Relaxed structures: MgBeCd2Te4

In MgBeCd2Te4, one Te atom in 16 (site 1 of 4) was replaced by P or As. All runs used one cell of 32 atoms, in which the atoms and the lattice relaxed.

MgBeCd2Te4 (P1), relaxed in r2SCAN:
32
Lattice="-7.3949 -6.6442 -0.0351 -6.0866 2.2149 -7.7098 8.7033 -2.2148 -7.6394" pbc="T T T"
Cd -4.691 -6.644 -15.288
Be -1.421 -4.429 -13.424
Te 0.993 0 -13.02
Cd -5.451 -4.43 -11.625
Cd 1.944 -2.215 -11.59
Te -2.649 -4.429 -11.258
Te -2.649 0.001 -11.258
Mg -2.084 -6.644 -9.61
Mg -9.479 -4.429 -9.645
Mg -2.084 -2.214 -9.61
Te -6.746 -4.43 -9.15
Te 0.649 -6.645 -9.115
Te 0.649 -2.215 -9.115
Cd -5.999 -6.644 -7.614
Cd 1.396 -4.43 -7.578
Cd -5.999 -2.215 -7.614
Te -3.25 -6.644 -6.994
Te -10.645 -4.429 -7.029
Te 4.145 -4.429 -6.959
Te -3.25 -2.215 -6.994
Be -2.729 -4.429 -5.75
Be 4.666 -2.215 -5.715
Be -2.729 0 -5.75
Te -7.71 -2.215 -5.38
Te -0.315 -4.43 -5.345
Te -0.315 0 -5.345
Cd -6.759 -4.43 -3.951
Cd 0.636 -2.215 -3.916
Te -3.957 -4.429 -3.583
Te -3.957 0.001 -3.583
Mg -3.393 -2.214 -1.935
Te -0.659 -2.215 -1.441

MgBeCd2Te4 (P1), relaxed in PBEsol:
32
Lattice="-7.3139 -6.5771 -0.0359 -6.0212 2.1928 -7.6629 8.6071 -2.1926 -7.5908" pbc="T T T"
Cd -4.64 -6.577 -15.189
Be -1.413 -4.384 -13.35
Te 0.98 0 -12.941
Cd -5.395 -4.385 -11.555
Cd 1.919 -2.193 -11.519
Te -2.621 -4.384 -11.206
Te -2.621 0.001 -11.206
Mg -9.387 -4.384 -9.582
Mg -2.073 -6.576 -9.546
Mg -2.073 -2.191 -9.546
Te 0.654 -6.578 -9.057
Te -6.661 -4.385 -9.093
Te 0.653 -2.193 -9.057
Cd -5.933 -6.577 -7.562
Cd -5.933 -2.193 -7.562
Cd 1.381 -4.385 -7.526
Te -10.526 -4.384 -6.97
Te -3.212 -6.577 -6.934
Te 4.102 -4.385 -6.898
Te -3.212 -2.192 -6.934
Be -2.706 -4.384 -5.723
Be 4.608 -2.192 -5.687
Be -2.706 0.001 -5.723
Te -0.313 -4.385 -5.314
Te -7.627 -2.193 -5.35
Te -0.313 -0.001 -5.314
Cd -6.688 -4.385 -3.928
Cd 0.626 -2.193 -3.892
Te -3.914 -4.384 -3.579
Te -3.914 0.001 -3.579
Mg -3.366 -2.192 -1.919
Te -0.64 -2.193 -1.43

MgBeCd2Te4 (P1), relaxed in r2SCAN+D3(BJ):
32
Lattice="-7.3528 -6.5954 -0.0376 -6.0548 2.1986 -7.6687 8.651 -2.1985 -7.5934" pbc="T T T"
Cd -4.667 -6.595 -15.201
Be -1.42 -4.396 -13.354
Te 0.98 0 -12.947
Cd -5.419 -4.397 -11.561
Cd 1.934 -2.199 -11.524
Te -2.635 -4.396 -11.196
Te -2.635 0.001 -11.196
Mg -2.081 -6.595 -9.554
Mg -9.433 -4.396 -9.591
Mg -2.081 -2.198 -9.554
Te 0.638 -6.596 -9.065
Te -6.714 -4.397 -9.103
Te 0.638 -2.199 -9.065
Cd -5.965 -6.596 -7.57
Cd -5.965 -2.199 -7.57
Cd 1.388 -4.397 -7.532
Te -3.232 -6.595 -6.955
Te -10.584 -4.397 -6.993
Te -3.232 -2.198 -6.955
Te 4.121 -4.397 -6.917
Be -2.718 -4.397 -5.723
Be 4.635 -2.198 -5.685
Be -2.718 0 -5.723
Te -7.671 -2.199 -5.354
Te -0.318 -4.397 -5.316
Te -0.318 0 -5.316
Cd -6.717 -4.397 -3.93
Cd 0.636 -2.199 -3.893
Te -3.933 -4.396 -3.565
Te -3.933 0.001 -3.565
Mg -3.379 -2.198 -1.923
Te -0.66 -2.199 -1.434

P substituting for Te (site 1 of 4) in MgBeCd2Te4 (P1), 1 in 16, relaxed in r2SCAN:
32
Lattice="-7.401 -6.5403 -0.0531 -6.1145 2.1843 -7.6595 8.685 -2.1732 -7.5409" pbc="T T T"
Cd -4.738 -6.5 -15.17
Be -1.472 -4.368 -13.32
Te 0.929 0.007 -12.909
Cd -5.475 -4.34 -11.501
Cd 1.923 -2.191 -11.484
Te -2.692 -4.355 -11.151
Te -2.689 0.029 -11.162
Mg -9.56 -4.133 -9.751
Mg -2.108 -6.548 -9.491
Mg -2.138 -2.153 -9.487
Te 0.652 -6.532 -9.134
Te -6.833 -4.35 -9.077
Te 0.603 -2.19 -9.019
Cd -6.03 -6.535 -7.516
Cd 1.376 -4.404 -7.47
Cd -6.016 -2.152 -7.535
Te -10.677 -4.339 -7.056
Te -3.294 -6.532 -6.906
Te 4.133 -4.389 -6.929
Te -3.289 -2.161 -6.893
Be 4.619 -2.19 -5.674
Be -2.766 0.04 -5.715
Be -2.878 -4.345 -5.446
Te -0.386 -4.356 -5.284
Te -7.738 -2.253 -5.318
Te -0.343 0.068 -5.249
Cd -6.362 -4.358 -3.92
Cd 0.645 -2.17 -3.867
P -3.904 -4.361 -3.587
Te -3.985 -0.016 -3.556
Mg -3.462 -2.396 -2.096
Te -0.732 -2.177 -1.441

P substituting for Te (site 1 of 4) in MgBeCd2Te4 (P1), 1 in 16, relaxed in PBEsol:
32
Lattice="-7.3232 -6.4676 -0.0556 -6.0521 2.1588 -7.6175 8.5896 -2.1477 -7.4941" pbc="T T T"
Cd -4.693 -6.423 -15.077
Be -1.464 -4.318 -13.25
Te 0.913 0.01 -12.835
Cd -5.427 -4.29 -11.431
Cd 1.895 -2.166 -11.419
Te -2.669 -4.306 -11.107
Te -2.663 0.027 -11.113
Mg -9.476 -4.084 -9.695
Mg -2.099 -6.472 -9.43
Mg -2.126 -2.132 -9.427
Te 0.653 -6.457 -9.085
Te -6.759 -4.305 -9.021
Te 0.607 -2.168 -8.965
Cd -5.971 -6.465 -7.465
Cd -5.955 -2.129 -7.486
Cd 1.363 -4.357 -7.419
Te -10.561 -4.294 -7.009
Te 4.095 -4.336 -6.875
Te -3.26 -6.45 -6.85
Te -3.253 -2.144 -6.836
Be -2.74 0.041 -5.687
Be 4.565 -2.165 -5.645
Be -2.848 -4.294 -5.454
Te -0.386 -4.307 -5.258
Te -7.659 -2.234 -5.288
Te -0.343 0.067 -5.213
Cd -6.3 -4.312 -3.901
Cd 0.633 -2.15 -3.839
P -3.861 -4.312 -3.593
Te -3.943 -0.014 -3.552
Mg -3.44 -2.373 -2.082
Te -0.719 -2.151 -1.427

P substituting for Te (site 1 of 4) in MgBeCd2Te4 (P1), 1 in 16, relaxed in r2SCAN+D3(BJ):
32
Lattice="-7.3625 -6.4878 -0.055 -6.0855 2.1674 -7.6199 8.6352 -2.1531 -7.4942" pbc="T T T"
Cd -4.719 -6.442 -15.084
Be -1.472 -4.33 -13.25
Te 0.915 0.011 -12.838
Cd -5.448 -4.301 -11.435
Cd 1.912 -2.171 -11.418
Te -2.681 -4.317 -11.091
Te -2.677 0.031 -11.1
Mg -9.52 -4.099 -9.696
Mg -2.105 -6.49 -9.434
Mg -2.133 -2.134 -9.431
Te 0.64 -6.476 -9.088
Te -6.808 -4.316 -9.028
Te 0.593 -2.171 -8.969
Cd -6 -6.481 -7.469
Cd -5.985 -2.133 -7.491
Cd 1.37 -4.369 -7.422
Te -10.622 -4.306 -7.024
Te -3.278 -6.472 -6.867
Te 4.112 -4.349 -6.889
Te -3.273 -2.147 -6.854
Be -2.756 0.04 -5.687
Be 4.59 -2.169 -5.643
Be -2.867 -4.308 -5.428
Te -0.39 -4.32 -5.256
Te -7.704 -2.239 -5.29
Te -0.349 0.069 -5.217
Cd -6.324 -4.324 -3.9
Cd 0.644 -2.153 -3.841
P -3.88 -4.326 -3.571
Te -3.964 -0.015 -3.537
Mg -3.451 -2.375 -2.082
Te -0.736 -2.16 -1.433

As substituting for Te (site 1 of 4) in MgBeCd2Te4 (P1), 1 in 16, relaxed in r2SCAN:
32
Lattice="-7.4108 -6.553 -0.0483 -6.1171 2.1882 -7.6815 8.6992 -2.1747 -7.5702" pbc="T T T"
Cd -4.74 -6.507 -15.212
Be -1.47 -4.37 -13.353
Te 0.941 0.01 -12.949
Cd -5.485 -4.344 -11.539
Cd 1.927 -2.193 -11.522
Te -2.696 -4.36 -11.186
Te -2.689 0.033 -11.2
Mg -9.557 -4.186 -9.716
Mg -2.112 -6.559 -9.531
Mg -2.13 -2.154 -9.529
Te 0.641 -6.544 -9.148
Te -6.822 -4.364 -9.099
Te 0.611 -2.187 -9.054
Cd -6.027 -2.161 -7.554
Cd -6.035 -6.55 -7.534
Cd 1.387 -4.403 -7.511
Te -10.694 -4.352 -7.049
Te -3.291 -6.548 -6.94
Te 4.138 -4.386 -6.936
Te -3.29 -2.164 -6.934
Be 4.634 -2.183 -5.686
Be -2.768 0.027 -5.729
Be -2.838 -4.35 -5.546
Te -0.364 -4.361 -5.317
Te -7.752 -2.245 -5.336
Te -0.348 0.055 -5.275
Cd -6.433 -4.367 -3.931
Cd 0.642 -2.174 -3.882
As -3.898 -4.372 -3.6
Te -3.99 -0.022 -3.569
Mg -3.449 -2.358 -2.043
Te -0.713 -2.179 -1.44

As substituting for Te (site 1 of 4) in MgBeCd2Te4 (P1), 1 in 16, relaxed in PBEsol:
32
Lattice="-7.3326 -6.4809 -0.0507 -6.0542 2.1629 -7.6404 8.6035 -2.1494 -7.5246" pbc="T T T"
Cd -4.695 -6.432 -15.121
Be -1.463 -4.32 -13.284
Te 0.925 0.012 -12.876
Cd -5.437 -4.295 -11.472
Cd 1.9 -2.168 -11.458
Te -2.664 0.033 -11.154
Te -2.673 -4.312 -11.143
Mg -9.473 -4.137 -9.658
Mg -2.103 -6.485 -9.472
Mg -2.118 -2.131 -9.471
Te 0.643 -6.47 -9.1
Te -6.747 -4.318 -9.045
Te 0.615 -2.165 -9.001
Cd -5.975 -6.48 -7.485
Cd 1.374 -4.356 -7.462
Cd -5.967 -2.138 -7.507
Te -10.58 -4.307 -6.999
Te -3.256 -6.468 -6.886
Te 4.099 -4.334 -6.88
Te -3.254 -2.145 -6.881
Be 4.58 -2.158 -5.657
Be -2.742 0.028 -5.702
Be -2.807 -4.3 -5.554
Te -0.363 -4.313 -5.292
Te -7.673 -2.226 -5.307
Te -0.348 0.055 -5.242
Cd -6.37 -4.322 -3.912
Cd 0.629 -2.153 -3.856
As -3.85 -4.324 -3.607
Te -3.948 -0.023 -3.566
Mg -3.426 -2.336 -2.027
Te -0.698 -2.153 -1.428

As substituting for Te (site 1 of 4) in MgBeCd2Te4 (P1), 1 in 16, relaxed in r2SCAN+D3(BJ):
32
Lattice="-7.3705 -6.5024 -0.0504 -6.0869 2.172 -7.6389 8.6485 -2.1568 -7.5215" pbc="T T T"
Cd -4.719 -6.453 -15.122
Be -1.47 -4.334 -13.279
Te 0.927 0.012 -12.872
Cd -5.457 -4.308 -11.469
Cd 1.916 -2.175 -11.452
Te -2.684 -4.323 -11.123
Te -2.677 0.033 -11.135
Mg -9.515 -4.153 -9.66
Mg -2.108 -6.505 -9.473
Mg -2.125 -2.136 -9.47
Te 0.631 -6.491 -9.1
Te -6.795 -4.33 -9.046
Te 0.601 -2.169 -8.999
Cd -6.002 -6.499 -7.485
Cd 1.382 -4.37 -7.463
Cd -5.995 -2.143 -7.506
Te -10.637 -4.319 -7.014
Te -3.273 -6.492 -6.899
Te 4.117 -4.349 -6.894
Te -3.272 -2.148 -6.894
Be 4.605 -2.165 -5.653
Be -2.758 0.028 -5.7
Be -2.826 -4.32 -5.524
Te -0.367 -4.327 -5.288
Te -7.717 -2.231 -5.306
Te -0.354 0.056 -5.241
Cd -6.392 -4.335 -3.911
Cd 0.641 -2.158 -3.856
As -3.87 -4.338 -3.581
Te -3.968 -0.02 -3.549
Mg -3.436 -2.339 -2.032
Te -0.716 -2.162 -1.431
